Trigonal Na2Ba6BiAsO12 from first principles

This crystal was derived from NaBa3BiO6 (R-3c) by replacing 50% of the Bi by Sb in an ordered pattern, then replacing Sb by As.

VASP relaxed the cell in LDA, with PBE PAW potentials (O, Na_pv, As, Ba_sv, Bi_d), a 520 eV cutoff, Gaussian smearing of 0.02 eV. That geometry also served for the hybrid PBE0@PBE (GPAW). A copy was also relaxed with the machine-learned potential MACE-MPA-0+D3(BJ).

Computing times, on virtual CPUs of a shared server
Method | k-points | One run
LDA (VASP) | 3×3×3 | not given
PBE0@PBE (GPAW) | 2×2×2 | 4.2 min on 6 CPUs
MACE-MPA-0+D3(BJ) | n/a | under 1 s on 1 CPU
One run is the wall time to compute the 22-atom cell from scratch, at fixed geometry with those k-points, plus any analysis of its bands, orbitals and charges, which differs between methods.

Spin-orbit coupling is left out of the properties listed below, though the crystal holds Bi.

Trigonal, R-3 (No. 148, hexagonal axes), with a = 10.122 Å, c = 11.828 Å
O 18f (0.1585, 0.1445, 0.0933), 18f (0.1597, 0.1760, 0.3940)
Na 6c (0, 0, 0.2451)
Ba 18f (0.0157, 0.3255, 0.0874)
As 3a (0, 0, 0)
Bi 3b (0, 0, 1/2)

Ba has 8 O at 2.57 to 2.95 Å.

Property | Method and value
Band gap (eV) | LDA gives 2.04, PBE0@PBE gives 4.47
Formation energy (eV/atom) | LDA gives −2.483, MACE-MPA-0+D3(BJ) gives −2.365
Volume per atom (Å³) | LDA gives 15.90, MACE-MPA-0+D3(BJ) gives 16.71
Bulk modulus (GPa) | MACE-MPA-0+D3(BJ) gives 77
Harmonic-mean electron mass (m_e) | LDA gives 0.623

In LDA the gap is indirect; the valence edge is mainly O p; the conduction edge is mainly O p and Bi s. mBJ in the program VASP has no result, as it failed a test of convergence.

At 0 K, MACE-MPA-0+D3(BJ) finds no imaginary vibration at the zone centre.